Relaxed structures: Ta3Nb5C4N4

In Ta3Nb5C4N4, one N atom in 12 (site 4 of 4) was replaced by O or P. All runs used one cell of 48 atoms, in which the atoms and the lattice relaxed.

Ta3Nb5C4N4 (Cm), relaxed in r2SCAN:
{"group": "Cm", "cell": {"a": 10.008, "b": 4.423, "c": 8.894, "beta": 116.73}, "sites": [["C", "2a", 0.005, 0.5, 0.7506], ["C", "2a", 0.2475, 0, 0.8743], ["C", "2a", 0.2541, 0, 0.378], ["C", "2a", 0.4948, 0.5, 0.9955], ["N", "2a", 0.2458, 0.5, 0.6235], ["N", "2a", 0.2564, 0.5, 0.1256], ["N", "2a", 0.4974, 0, 0.2551], ["N", "2a", 0.5, 0.5, 0.5004], ["Nb", "2a", 0.0152, 0, 0.2497], ["Nb", "2a", 0.2391, 0, 0.1205], ["Nb", "2a", 0.2463, 0.5, 0.3678], ["Nb", "2a", 0.2606, 0, 0.6308], ["Nb", "2a", 0.4996, 0, 0.9981], ["Ta", "2a", 0.2496, 0.5, 0.8771], ["Ta", "2a", 0.4888, 0, 0.4984], ["Ta", "2a", 0.4999, 0.5, 0.7546]]}

Ta3Nb5C4N4 (Cm), relaxed in PBEsol:
{"group": "Cm", "cell": {"a": 9.921, "b": 4.401, "c": 8.837, "beta": 116.73}, "sites": [["C", "2a", 0.0035, 0.5, 0.7505], ["C", "2a", 0.248, 0, 0.874], ["C", "2a", 0.2533, 0, 0.3765], ["C", "2a", 0.4966, 0.5, 0.9973], ["N", "2a", 0.2465, 0.5, 0.6241], ["N", "2a", 0.2549, 0.5, 0.1256], ["N", "2a", 0.4978, 0, 0.2529], ["N", "2a", 0.4999, 0.5, 0.5009], ["Nb", "2a", 0.0118, 0, 0.2511], ["Nb", "2a", 0.2417, 0, 0.1213], ["Nb", "2a", 0.2472, 0.5, 0.3703], ["Nb", "2a", 0.2579, 0, 0.6282], ["Nb", "2a", 0.4997, 0, 0.9991], ["Ta", "2a", 0.25, 0.5, 0.8769], ["Ta", "2a", 0.4919, 0, 0.4983], ["Ta", "2a", 0.4994, 0.5, 0.753]]}

O substituting for N (site 4 of 4) in Ta3Nb5C4N4 (Cm), 1 in 12, relaxed in r2SCAN:
48
Lattice="5.0066 6.6498 0.0042 -5.0066 6.6498 -0.0042 -3.9985 0 7.957" pbc="T T T"
N -2.946 4.439 1.003
Nb 1.91 4.378 0.965
Nb -3.101 6.65 0.951
N 2.085 6.65 0.974
N -2.946 8.861 1.003
Nb 1.91 8.921 0.965
N -1.03 2.238 2.04
Nb -0.843 4.468 1.998
Nb -5.85 6.65 1.998
Nb -0.843 8.832 1.998
N -1.03 11.061 2.04
N -1.042 6.65 2.054
Nb 1.067 6.65 2.757
Nb -4.002 4.413 2.944
Nb -4.002 8.887 2.944
C 1.021 4.466 3.027
C -3.987 6.65 2.999
C 1.021 8.833 3.027
Ta -2.157 6.65 3.925
Ta -2.122 2.205 3.975
N -1.982 4.445 3.991
N 2.956 6.65 3.992
N -1.982 8.855 3.991
Ta -2.122 11.095 3.975
O -0.037 6.65 4.947
Nb 0.075 4.265 5.02
N -5.043 4.496 4.96
Nb -4.931 6.65 5.01
N -5.043 8.803 4.96
Nb 0.075 9.034 5.02
C -2.96 2.2 5.967
Ta -3.009 4.416 5.993
Ta -7.917 6.65 6.039
C -2.939 6.65 5.956
Ta -3.009 8.883 5.993
C -2.96 11.099 5.967
Ta -6.009 4.424 6.984
C -1.016 4.45 6.952
C -6.019 6.65 6.972
C -1.016 8.85 6.952
Ta -6.009 8.875 6.984
Ta -1.06 6.65 7.101
Nb -3.999 2.186 7.906
C -4.027 4.414 7.926
Nb -4.03 6.65 7.948
C 0.968 6.65 7.912
C -4.027 8.886 7.926
Nb -3.999 11.114 7.906

O substituting for N (site 4 of 4) in Ta3Nb5C4N4 (Cm), 1 in 12, relaxed in PBEsol:
48
Lattice="4.9623 6.6125 0.0026 -4.9623 6.6125 -0.0026 -3.9657 0 7.9106" pbc="T T T"
N -2.938 4.412 0.994
Nb 1.92 4.364 0.967
Nb -3.044 6.613 0.956
N 2.035 6.613 0.964
N -2.938 8.813 0.994
Nb 1.92 8.862 0.967
N -1.006 2.227 2.01
Nb -0.88 4.443 1.998
Nb -5.851 6.613 1.991
N -1.012 6.613 2.026
Nb -0.88 8.783 1.998
N -1.006 10.998 2.01
Nb 1.062 6.613 2.768
Nb -3.965 4.395 2.945
Nb -3.965 8.83 2.945
C 1.011 4.433 2.995
C -3.969 6.613 2.965
C 1.011 8.792 2.995
Ta -2.127 6.613 3.899
Ta -2.065 2.191 3.954
N -1.97 4.421 3.97
N 2.926 6.613 3.975
N -1.97 8.805 3.97
Ta -2.065 11.034 3.954
N -4.989 4.462 4.942
O -0.039 6.613 4.916
N -4.989 8.763 4.942
Nb 0.058 4.254 4.967
Nb -4.913 6.613 4.962
Nb 0.058 8.971 4.967
C -2.953 2.195 5.932
C -2.93 6.613 5.923
C -2.953 11.03 5.932
Ta -2.976 4.401 5.952
Ta -7.856 6.613 6
Ta -2.976 8.824 5.952
Ta -5.958 4.398 6.938
C -1 4.425 6.908
C -5.958 6.613 6.929
Ta -5.958 8.827 6.938
C -1 8.8 6.908
Ta -1.042 6.613 7.053
Nb -3.972 2.184 7.874
C -3.985 4.395 7.893
Nb -3.994 6.613 7.899
C 0.974 6.613 7.885
C -3.985 8.831 7.893
Nb -3.972 11.041 7.874

O substituting for N (site 4 of 4) in Ta3Nb5C4N4 (Cm), 1 in 12, relaxed in HSE06:
48
Lattice="4.9784 6.6177 0.0042 -4.9784 6.6177 -0.0042 -3.976 0 7.9156" pbc="T T T"
Nb -0.021 6.618 0.004
Nb -3.082 6.618 0.944
N -2.932 4.418 1.003
Nb 1.906 4.361 0.962
N 2.071 6.618 0.974
N -2.932 8.817 1.003
Nb 1.906 8.875 0.962
N -1.022 2.233 2.018
Nb -0.844 4.451 1.992
Nb -5.824 6.618 1.995
N -1.035 6.618 2.032
Nb -0.844 8.784 1.992
N -1.022 11.002 2.018
Nb 1.055 6.618 2.746
Nb -3.982 4.389 2.931
Nb -3.982 8.847 2.931
C 1.016 4.446 3.007
C -3.968 6.618 2.977
C 1.016 8.79 3.007
Ta -2.143 6.618 3.899
Ta -2.097 2.191 3.952
N -1.971 4.422 3.967
N 2.94 6.618 3.971
N -1.971 8.813 3.967
Ta -2.097 11.044 3.952
N -5.015 4.484 4.933
O -0.035 6.618 4.917
N -5.015 8.752 4.933
Nb 0.074 4.242 4.99
Nb -4.908 6.618 4.979
Nb 0.074 8.994 4.99
C -2.946 2.19 5.939
C -2.927 6.618 5.924
C -2.946 11.046 5.939
Ta -3.007 4.389 5.955
Ta -7.88 6.618 6.001
Ta -3.007 8.847 5.955
C -1.007 4.429 6.913
C -5.983 6.618 6.935
C -1.007 8.806 6.913
Ta -5.976 4.401 6.951
Ta -5.976 8.835 6.951
Ta -1.053 6.618 7.066
Nb -3.972 2.167 7.876
C -4.001 4.387 7.892
C 0.964 6.618 7.878
C -4.001 8.849 7.892
Nb -3.972 11.068 7.876

P substituting for N (site 4 of 4) in Ta3Nb5C4N4 (Cm), 1 in 12, relaxed in r2SCAN:
48
Lattice="5.0458 6.6755 0.007 -5.0458 6.6755 -0.007 -4.0254 0 8.0048" pbc="T T T"
Nb 1.925 4.416 0.979
N -2.961 4.451 1.006
Nb -3.126 6.676 0.967
N 2.108 6.676 0.984
N -2.961 8.9 1.006
Nb 1.925 8.935 0.979
N -1.061 2.235 2.047
Nb -0.842 4.476 1.998
Nb -5.909 6.676 1.982
N -1.071 6.676 2.024
Nb -0.842 8.875 1.998
N -1.061 11.116 2.047
Nb 1.055 6.676 2.754
Nb -4.051 4.452 2.928
Nb -4.051 8.9 2.928
C 1.034 4.45 3.041
C -4.09 6.676 2.99
C 1.034 8.901 3.041
Ta -2.247 6.676 3.929
Ta -2.137 2.245 3.979
N -2.047 4.445 3.997
N 3.007 6.676 4.003
N -2.047 8.906 3.997
Ta -2.137 11.106 3.979
P -0.017 6.676 4.94
N -5.086 4.549 4.982
Nb -4.987 6.676 5.038
N -5.086 8.802 4.982
Nb 0.14 4.252 5.095
Nb 0.14 9.099 5.095
C -2.941 2.22 6.017
C -2.981 6.676 5.996
C -2.941 11.131 6.017
Ta -3.017 4.436 6.051
Ta -7.964 6.676 6.109
Ta -3.017 8.915 6.051
C -1.018 4.443 7.016
Ta -6.051 4.456 7.035
C -6.022 6.676 7.039
Ta -6.051 8.895 7.035
C -1.018 8.908 7.016
Ta -1.053 6.676 7.148
Nb -4.015 2.223 7.989
C -4.05 4.449 7.972
Nb -4.024 6.676 7.983
C 0.99 6.676 7.982
C -4.05 8.902 7.972
Nb -4.015 11.128 7.989

P substituting for N (site 4 of 4) in Ta3Nb5C4N4 (Cm), 1 in 12, relaxed in PBEsol:
48
Lattice="4.9977 6.6427 0.0035 -4.9977 6.6427 -0.0035 -3.9926 0 7.9556" pbc="T T T"
N -2.951 4.428 1.003
Nb 1.928 4.397 0.973
Nb -3.073 6.643 0.971
N 2.058 6.643 0.972
N -2.951 8.857 1.003
Nb 1.928 8.888 0.973
N -1.038 2.225 2.013
Nb -0.877 4.446 1.999
Nb -5.903 6.643 1.978
N -1.04 6.643 2.006
Nb -0.877 8.839 1.999
N -1.038 11.061 2.013
Nb 1.06 6.643 2.76
Nb -4.019 4.431 2.945
Nb -4.019 8.854 2.945
C 1.023 4.428 3.004
C -4.066 6.643 2.96
C 1.023 8.858 3.004
Ta -2.216 6.643 3.896
Ta -2.082 2.224 3.96
N -2.016 4.428 3.976
N 2.971 6.643 3.985
N -2.016 8.858 3.976
Ta -2.082 11.062 3.96
P -0.018 6.643 4.916
Nb 0.103 4.235 5.023
N -5.037 4.525 4.964
Nb -4.954 6.643 4.998
N -5.037 8.76 4.964
Nb 0.103 9.05 5.023
C -2.941 2.217 5.98
Ta -2.993 4.425 5.994
C -2.963 6.643 5.962
Ta -2.993 8.861 5.994
C -2.941 11.069 5.98
Ta -7.88 6.643 6.064
Ta -5.987 4.433 6.988
C -1.005 4.422 6.964
C -5.959 6.643 6.999
Ta -5.987 8.853 6.988
C -1.005 8.864 6.964
Ta -1.045 6.643 7.107
Nb -3.987 2.214 7.949
C -4.005 4.427 7.936
Nb -3.991 6.643 7.943
C 0.989 6.643 7.941
C -4.005 8.859 7.936
Nb -3.987 11.072 7.949

P substituting for N (site 4 of 4) in Ta3Nb5C4N4 (Cm), 1 in 12, relaxed in HSE06:
48
Lattice="5.0173 6.6441 0.0074 -5.0173 6.6441 -0.0074 -4.0021 0 7.9644" pbc="T T T"
N -2.949 4.428 1.008
Nb 1.919 4.401 0.975
Nb -3.105 6.644 0.962
N 2.092 6.644 0.981
N -2.949 8.861 1.008
Nb 1.919 8.887 0.975
N -1.05 2.226 2.027
Nb -0.843 4.455 1.992
Nb -5.882 6.644 1.974
N -1.06 6.644 2.007
Nb -0.843 8.833 1.992
N -1.05 11.062 2.027
Nb 1.05 6.644 2.739
Nb -4.031 4.428 2.918
Nb -4.031 8.86 2.918
C 1.026 4.432 3.022
C -4.073 6.644 2.969
C 1.026 8.856 3.022
Ta -2.236 6.644 3.898
Ta -2.118 2.232 3.959
N -2.031 4.425 3.975
N 2.988 6.644 3.982
N -2.031 8.863 3.975
Ta -2.118 11.056 3.959
P -0.02 6.644 4.911
N -5.055 4.534 4.956
Nb -4.962 6.644 5.011
N -5.055 8.754 4.956
Nb 0.136 4.226 5.065
Nb 0.136 9.062 5.065
C -2.929 2.209 5.988
Ta -3.009 4.411 6.013
C -2.966 6.644 5.964
Ta -3.009 8.878 6.013
C -2.929 11.08 5.988
Ta -7.919 6.644 6.072
Ta -6.016 4.436 7.005
C -1.007 4.422 6.979
C -5.984 6.644 7.006
Ta -6.016 8.852 7.005
C -1.007 8.866 6.979
Ta -1.047 6.644 7.116
C -4.023 4.424 7.938
C 0.987 6.644 7.946
C -4.023 8.865 7.938
Nb -3.987 2.205 7.952
Nb -3.989 6.644 7.956
Nb -3.987 11.083 7.952
